NbMnRu2 (P4/mmm)

The starting structure is a calculated one from the Open Quantum Materials Database.

The geometry is from r2SCAN (our DFT code, 500 eV cutoff) under symmetry constraints. Values from the hybrid HSE06 (our DFT code) and PBEsol (our DFT code) follow a separate relaxation.

Computing times, on virtual CPUs of a shared Intel Xeon server
Method | k-points | One run
r2SCAN (our DFT code) | 8×8×11 | 2 min on 1 CPU
r2SCAN (VASP) | 8×8×11 | not given
PBEsol (our DFT code) | 8×8×11 | 56 s on 1 CPU
r2SCAN-L (VASP) | 8×8×11 | not given
r2SCAN (our DFT code, second run) | 8×8×11 | 75 s on 1 CPU
HSE06 (our DFT code) | 7×7×9 | 1.7 min on 4 CPUs
RPA@PBEsol (VASP) | n/a | not given
PBEsol+DMFT (w2dynamics) | 18×14×14 | not given
One run is the wall time to compute the 4-atom cell from scratch, at fixed geometry with those k-points, plus any analysis of its bands, orbitals and charges, which differs between methods. The RPA's time for a cell covers about twenty starts of its program, on the primitive cell and several k-meshes, which count as one run. DMFT's k-points and times are for primitive cells, which can have fewer atoms, and one run covers its bands and all the iterations of its loop.

r2SCAN tends to overstate a metal's moments. The formation energy's elemental references include antiferromagnetic fcc Mn. HSE06 tends to make a metal's bands too wide and its moments too large, so a GGA is often nearer to measurement. The density of states is a broadened average over interpolated bands, and can be 20% or more from the value at the Fermi level itself. Bulk NbMnRu2 was computed with parallel spins. At its relaxed geometry under PBEsol, the lower of two antiparallel starts ends about 25 meV per magnetic atom higher, and no other order was tried.

The crystal is tetragonal (P4/mmm). Its primitive cell in JSON:
{"lattice_angstrom": [[4.3006, 0.0, 0.0], [0.0, 4.3006, 0.0], [0.0, 0.0, 3.1792]], "species": ["Mn", "Nb", "Ru", "Ru"], "fractional": [[0.5, 0.5, 0.0], [0.0, 0.0, 0.0], [0.0, 0.5, 0.5], [0.5, 0.0, 0.5]]}

Formation energy (eV/atom): r2SCAN gives −0.319, HSE06 gives −0.385, PBEsol gives −0.125
Spin moment per atom (μB): r2SCAN gives 1.00, HSE06 gives 1.01, PBEsol gives 0.93
Volume per atom (Å³): r2SCAN gives 14.70, HSE06 gives 14.70, PBEsol gives 14.23
Bulk modulus (GPa): PBEsol gives 244
Density of states at E_F (states/eV per atom): r2SCAN gives 0.50, HSE06 gives 0.38, PBEsol gives 0.52
Shear modulus (GPa): PBEsol gives 109

It has no band gap in r2SCAN. It has none in HSE06 either. Dynamical mean-field theory (PBEsol+DMFT in w2dynamics; U = 6 eV and J = 0.76 eV on Mn d; U = 3 eV and J = 0.48 eV on Nb d; U = 4.7 eV and J = 0.62 eV on Ru d) describes the paramagnet at 600 K. Such results depend on U and J. The paramagnet is a bad metal, in which d electrons of Mn scatter too strongly to form quasiparticles, so it has no mass enhancement. It has unscreened d moments of up to 3.6 μB.

At 0 K, r2SCAN finds no imaginary vibration at the zone centre. The RPA's numerical error is about 5 meV per atom in a crystal with a clear gap and 15 in one without (40 in a magnetic metal), or at times three times that, so it doesn't resolve smaller differences. Its formation energies count from magnetic elements whose own energies can be 0.1 to 0.2 eV per atom off. In RPA@PBEsol (VASP), at the r2SCAN geometry and so with some strain energy, this crystal's formation energy from the elements is −0.259 eV/atom.